Relaxed structures: Mo2SSe2Te

In Mo2SSe2Te, every Mo atom was replaced by V, Sn, Re or Pt. Each began in the structure of Mo2SSe2Te, and the atoms and the lattice relaxed within its symmetry.

Sn2SSe2Te (P3m1), unstable to distortion according to a learned potential, relaxed in PBE+D3(BJ) (GPAW):
{"group": "P3m1", "cell": {"a": 3.819, "c": 12.177}, "sites": [["S", "1b", "1/3", "2/3", 0.6187], ["Se", "1b", "1/3", "2/3", 0.9131], ["Se", "1c", "2/3", "1/3", 0.3938], ["Sn", "1b", "1/3", "2/3", 0.2622], ["Sn", "1c", "2/3", "1/3", 0.7392], ["Te", "1c", "2/3", "1/3", 0.073]]}

Re2SSe2Te (P3m1), spin-polarized, unstable to distortion according to a learned potential, relaxed in PBE+D3(BJ) (GPAW) (doubtful):
{"group": "P3m1", "cell": {"a": 3.274, "c": 12.733}, "sites": [["Re", "1b", "1/3", "2/3", 0.2659], ["Re", "1c", "2/3", "1/3", 0.7371], ["S", "1b", "1/3", "2/3", 0.6245], ["Se", "1b", "1/3", "2/3", 0.8716], ["Se", "1c", "2/3", "1/3", 0.3927], ["Te", "1c", "2/3", "1/3", 0.1082]]}

Pt2SSe2Te (P3m1), unstable to distortion according to a learned potential, relaxed in PBE+D3(BJ) (GPAW):
{"group": "P3m1", "cell": {"a": 3.59, "c": 11.009}, "sites": [["Pt", "1b", "1/3", "2/3", 0.2627], ["Pt", "1c", "2/3", "1/3", 0.739], ["S", "1b", "1/3", "2/3", 0.6133], ["Se", "1b", "1/3", "2/3", 0.8746], ["Se", "1c", "2/3", "1/3", 0.4021], ["Te", "1c", "2/3", "1/3", 0.1083]]}

Sn2SSe2Te (P3m1), held on the lattice of Mo2SSe2Te, relaxed in PBE+D3(BJ) (GPAW):
{"group": "P3m1", "cell": {"a": 3.293, "c": 12.804}, "sites": [["S", "1b", "1/3", "2/3", 0.6046], ["Se", "1b", "1/3", "2/3", 0.8941], ["Se", "1c", "2/3", "1/3", 0.423], ["Sn", "1b", "1/3", "2/3", 0.2732], ["Sn", "1c", "2/3", "1/3", 0.7347], ["Te", "1c", "2/3", "1/3", 0.0705]]}
